Relaxed structures: Co3Se4O10Cl2

In Co3Se4O10Cl2, one Co atom in 6 (site 2 of 2) was replaced by Cr, Fe or Cu. All runs used one cell of 38 atoms, in which the atoms and the lattice relaxed.

Cr substituting for Co (site 2 of 2) in Co3Se4O10Cl2 (C2/m), 1 in 6, spin-polarized, relaxed in r2SCAN:
38
Lattice="-7.3092 0 -0.0607 -3.6546 6.9576 -0.0304 3.5173 0 -11.1068" pbc="T T T"
Se -1.696 2.282 -9.894
Se -5.284 4.698 -9.92
O -6.806 5.403 -9.887
O -3.247 1.551 -9.782
Cl 1.554 0.077 -9.643
O -2.019 3.872 -9.568
O -5.631 3.102 -9.459
O -1.017 1.623 -8.36
Cr -4.671 1.775 -8.391
Co -1.017 5.224 -8.36
O -4.671 5.419 -8.391
O -3.711 3.102 -7.322
O -0.014 3.872 -7.153
Cl -3.587 0.077 -7.078
O 1.214 1.551 -6.938
Se -4.058 4.698 -6.861
O -2.536 5.403 -6.895
Se -0.337 2.282 -6.827
Co -9.173 6.924 -5.639
Se -7.046 4.709 -4.382
O -4.925 1.496 -4.307
Se -3.399 2.232 -4.349
O -8.59 5.408 -4.331
Cl -3.84 6.944 -4.193
O -7.355 3.107 -4.05
O -3.743 3.822 -4.004
O -2.775 1.547 -2.807
Co -6.43 1.731 -2.837
Co -2.775 5.192 -2.807
O -6.43 5.389 -2.837
O -5.505 3.107 -1.625
O -1.807 3.822 -1.61
Cl -9.02 6.944 -1.482
O -0.625 1.496 -1.307
Se -2.152 2.232 -1.265
Se -5.813 4.709 -1.293
O -4.27 5.408 -1.344
Co -3.687 6.924 -0.036

Fe substituting for Co (site 2 of 2) in Co3Se4O10Cl2 (C2/m), 1 in 6, spin-polarized, relaxed in PBEsol:
38
Lattice="-7.3437 0 -0.0708 -3.6719 6.8496 -0.0354 3.5164 0 -10.8638" pbc="T T T"
Se -5.356 4.656 -9.755
Se -1.67 2.216 -9.726
O -6.911 5.383 -9.664
O -3.232 1.48 -9.629
Cl -2.145 6.834 -9.575
O -5.669 3.044 -9.369
O -1.996 3.818 -9.371
O -1.035 1.522 -8.183
Fe -4.706 1.641 -8.219
Co -1.035 5.212 -8.183
O -4.706 5.357 -8.219
O -3.744 3.044 -7.068
O -0.073 3.818 -6.996
Cl -7.268 6.834 -6.862
O -2.502 5.383 -6.773
O 1.163 1.48 -6.738
Se -4.057 4.656 -6.683
Se -0.4 2.216 -6.64
Co -9.255 6.842 -5.526
Se -3.44 2.196 -4.296
Se -7.113 4.646 -4.331
O -5.007 1.486 -4.216
O -8.681 5.355 -4.242
Cl -3.868 6.846 -4.103
O -7.444 3.036 -3.988
O -3.773 3.804 -3.953
O -2.793 1.513 -2.751
Co -6.465 1.713 -2.787
Co -2.793 5.124 -2.751
O -6.465 5.326 -2.787
O -5.485 3.036 -1.585
O -1.812 3.804 -1.55
Cl -9.062 6.846 -1.471
O -0.579 1.486 -1.287
O -4.248 5.355 -1.332
Se -2.146 2.196 -1.207
Se -5.816 4.646 -1.242
Co -3.674 6.842 -0.047

Cu substituting for Co (site 2 of 2) in Co3Se4O10Cl2 (C2/m), 1 in 6, spin-polarized, relaxed in r2SCAN:
38
Lattice="-7.2196 0.0552 -0.0331 -3.6608 6.9926 -0.0568 3.5151 0.0363 -11.1422" pbc="T T T"
Co -3.724 0.161 -11.159
Se -5.296 4.858 -10.077
Se -1.6 2.321 -9.877
O -6.758 5.718 -9.866
O -3.176 1.677 -9.838
O -5.724 3.299 -9.757
Cl 1.576 0.111 -9.65
O -1.867 3.931 -9.564
O -4.477 5.442 -8.566
Cu -4.655 1.846 -8.424
O -1.048 1.614 -8.318
Co -0.945 5.249 -8.349
O -3.696 3.144 -7.307
O 0.072 3.838 -7.195
Se -4.048 4.75 -6.983
O 1.194 1.469 -6.924
O -2.479 5.417 -6.926
Cl -7.082 6.93 -6.929
Se -0.315 2.268 -6.815
Co -1.889 6.945 -5.627
Se -3.396 2.315 -4.411
O -4.901 1.528 -4.295
Se -6.967 4.812 -4.316
O -8.526 5.5 -4.318
Cl -3.87 6.978 -4.24
O -7.299 3.207 -4.024
O -3.797 3.878 -3.999
O -2.65 1.61 -2.94
Co -6.365 1.845 -2.826
Co -2.79 5.228 -2.83
O -6.5 5.461 -2.7
O -5.374 3.198 -1.628
O -1.844 3.858 -1.641
Cl -5.274 0.102 -1.438
O -0.629 1.555 -1.319
Se -2.182 2.259 -1.327
O -4.242 5.547 -1.349
Se -5.752 4.769 -1.229

Cu substituting for Co (site 2 of 2) in Co3Se4O10Cl2 (C2/m), 1 in 6, spin-polarized, relaxed in PBEsol:
38
Lattice="-7.3285 0.0328 -0.0643 -3.6952 6.8961 -0.074 3.5187 0.0504 -10.8125" pbc="T T T"
Se -5.445 4.76 -9.905
O -3.211 1.655 -9.612
Se -1.606 2.247 -9.603
O -5.854 3.184 -9.563
O -6.911 5.62 -9.614
Cl 1.639 0.091 -9.391
O -1.844 3.894 -9.324
O -4.479 5.337 -8.459
Cu -4.787 1.847 -8.217
Co -1.02 5.226 -8.109
O -1.179 1.578 -7.977
O -3.874 3.113 -6.996
O 0.041 3.827 -6.948
Se -4.154 4.756 -6.796
Cl -7.231 6.832 -6.767
O 1.161 1.421 -6.684
O -2.527 5.356 -6.744
Se -0.344 2.252 -6.52
Co -1.932 6.847 -5.508
Se -3.507 2.285 -4.391
O -5.013 1.481 -4.185
Se -7.058 4.77 -4.218
O -8.667 5.4 -4.248
Cl -3.884 6.888 -4.132
O -7.339 3.132 -3.966
O -3.881 3.861 -3.937
O -2.624 1.58 -2.966
Co -6.472 1.784 -2.757
Co -2.82 5.17 -2.797
O -6.675 5.374 -2.553
O -5.423 3.102 -1.577
O -1.949 3.824 -1.59
Cl -5.387 0.079 -1.435
O -4.268 5.485 -1.353
O -0.612 1.56 -1.293
Se -2.224 2.189 -1.314
Se -5.779 4.682 -1.139
Co -7.333 0.111 -0.068

Cu substituting for Co (site 2 of 2) in Co3Se4O10Cl2 (C2/m), 1 in 6, spin-polarized, relaxed in CAM-B3LYP:
38
Lattice="-7.295 0.0586 -0.0083 -3.7014 7.0871 -0.0505 3.5904 0.0451 -11.2101" pbc="T T T"
Co -3.728 0.17 -11.199
Se -5.334 4.943 -10.099
Se -1.602 2.344 -9.891
O -6.786 5.778 -9.883
O -3.165 1.706 -9.837
O -5.732 3.388 -9.782
Cl 1.644 0.141 -9.724
O -1.846 3.949 -9.609
O -4.5 5.502 -8.616
Cu -4.664 1.916 -8.466
Co -0.921 5.277 -8.387
O -1.038 1.689 -8.341
O -3.727 3.24 -7.362
O 0.082 3.876 -7.224
O 1.239 1.537 -7.016
Se -4.052 4.837 -7.044
O -2.505 5.503 -6.99
Se -0.258 2.303 -6.866
Cl -7.16 7.022 -6.93
Co -1.882 7.037 -5.646
Se -3.431 2.339 -4.408
O -4.921 1.565 -4.281
Se -7.043 4.892 -4.285
O -8.586 5.567 -4.283
Cl -3.87 7.073 -4.272
O -7.344 3.291 -4.019
O -3.804 3.898 -4.013
O -2.672 1.667 -2.952
Co -6.421 1.91 -2.822
Co -2.816 5.257 -2.833
O -6.567 5.499 -2.679
O -5.445 3.272 -1.617
O -1.879 3.871 -1.641
Cl -5.356 0.107 -1.405
O -4.306 5.606 -1.366
O -0.654 1.582 -1.347
Se -2.189 2.276 -1.35
Se -5.798 4.837 -1.228
